Relaxed structures: Mg3Y3IrCuZn

One point defect at a time was put into Mg3Y3IrCuZn: Ir-on-Mg antisite; Mg-on-Y antisite. The perfect cell has 27 atoms. Its lattice was held, and the atoms relaxed.

A neutral Ir-on-Mg antisite in Mg3Y3IrCuZn (P3), 27-atom cell, relaxed in r2SCAN:
27
Lattice="7.576 0 3.9136 -3.788 6.561 3.9136 -3.788 -6.561 3.9136" pbc="T T T"
Ir -0.137 0.159 1.983
Y -0.476 -2.033 3.816
Y 2.083 0.272 3.793
Cu -3.771 -2.182 3.92
Cu -0.099 4.398 3.945
Y -1.486 1.733 4.003
Zn 3.732 2.184 5.79
Mg 0.919 2.802 5.837
Zn -0.008 -4.386 5.89
Mg -2.841 -3.764 5.88
Mg 4.752 -3.789 5.902
Mg 1.956 -2.201 5.937
Mg -2.856 -0.589 5.857
Mg 4.705 -0.589 5.876
Ir 0.021 -0.003 5.853
Zn -3.787 2.214 5.911
Ir -1.805 4.18 5.877
Mg 0.929 5.948 5.878
Y -1.44 1.724 7.748
Y 2.35 -4.972 7.809
Y -0.672 -1.988 7.8
Y 2.077 0.48 7.838
Cu -0.06 4.356 7.801
Y -5.51 0.294 7.938
Y 3.288 4.511 7.95
Mg 1.929 -2.19 9.713
Ir -0.007 -0.006 9.783

A neutral Ir-on-Mg antisite in Mg3Y3IrCuZn (P3), 27-atom cell, relaxed in PBEsol:
27
Lattice="7.5157 0 3.8672 -3.7578 6.5088 3.8672 -3.7578 -6.5088 3.8672" pbc="T T T"
Ir -0.128 0.139 1.962
Y 2.068 0.259 3.748
Y -0.486 -2.018 3.776
Cu -3.744 -2.165 3.875
Cu -0.09 4.365 3.897
Y -1.468 1.729 3.956
Zn 3.707 2.165 5.717
Zn -0.008 -4.351 5.82
Mg 4.722 -3.77 5.833
Mg -2.81 -3.744 5.815
Mg -2.832 -0.568 5.79
Mg 4.668 -0.57 5.807
Ir 0.021 -0.002 5.782
Zn -3.754 2.197 5.845
Mg 0.923 2.769 5.763
Ir -1.821 4.164 5.809
Mg 0.924 5.916 5.806
Mg 1.926 -2.188 5.861
Y 2.336 -4.928 7.717
Y -0.674 -1.972 7.706
Y 2.062 0.468 7.743
Y -1.419 1.716 7.656
Cu -0.049 4.321 7.709
Y -5.466 0.284 7.845
Y 3.252 4.476 7.853
Mg 1.9 -2.179 9.601
Ir -0.004 -0.003 9.664

A neutral Mg-on-Y antisite in Mg3Y3IrCuZn (P3), 27-atom cell, relaxed in r2SCAN:
27
Lattice="7.576 0 3.9136 -3.788 6.561 3.9136 -3.788 -6.561 3.9136" pbc="T T T"
Ir 0.019 0.013 1.96
Cu -3.745 -2.26 3.877
Cu 3.737 -2.156 3.944
Y -0.653 -2.034 3.903
Y 2.069 0.463 3.921
Y -1.415 1.594 3.917
Mg -5.613 -2.15 5.803
Mg -2.889 -0.58 5.803
Zn -3.811 2.172 5.82
Zn -0.01 -4.346 5.901
Mg -2.847 -3.771 5.87
Mg 1.93 -2.161 5.931
Mg 4.659 -0.563 5.902
Ir -0.033 0.002 5.874
Zn 3.768 2.201 5.885
Mg -1.833 4.352 5.876
Mg 0.911 5.977 5.908
Mg 0.953 2.745 5.968
Y 2.369 -5.001 7.814
Cu -3.782 -2.175 7.832
Y -0.682 -2.006 7.837
Y -5.452 0.443 7.841
Mg 2.094 0.403 7.813
Y -1.443 1.554 7.834
Y 3.144 4.575 7.831
Mg 0.974 2.719 9.688
Ir 0.006 -0.009 9.772

A neutral Mg-on-Y antisite in Mg3Y3IrCuZn (P3), 27-atom cell, relaxed in PBEsol:
27
Lattice="7.5157 0 3.8672 -3.7578 6.5088 3.8672 -3.7578 -6.5088 3.8672" pbc="T T T"
Ir 0.017 0.01 1.938
Cu -3.714 -2.241 3.834
Cu 3.714 -2.143 3.895
Y -0.656 -2.015 3.862
Y 2.056 0.448 3.874
Y -1.401 1.587 3.871
Mg -2.864 -0.563 5.741
Zn -0.009 -4.315 5.834
Mg -2.813 -3.753 5.805
Mg 4.633 -0.547 5.828
Ir -0.036 0.003 5.804
Zn -3.777 2.158 5.759
Zn 3.745 2.186 5.805
Mg -1.836 4.315 5.807
Mg 0.905 5.945 5.835
Mg 1.902 -2.151 5.856
Mg 0.953 2.717 5.885
Y 2.36 -4.953 7.721
Cu -3.755 -2.16 7.74
Y -0.686 -1.987 7.742
Y -5.409 0.431 7.749
Mg 2.08 0.392 7.72
Y -1.426 1.553 7.742
Y 3.108 4.538 7.735
Mg 1.932 -2.141 9.607
Mg 0.975 2.692 9.58
Ir 0.001 -0.008 9.657
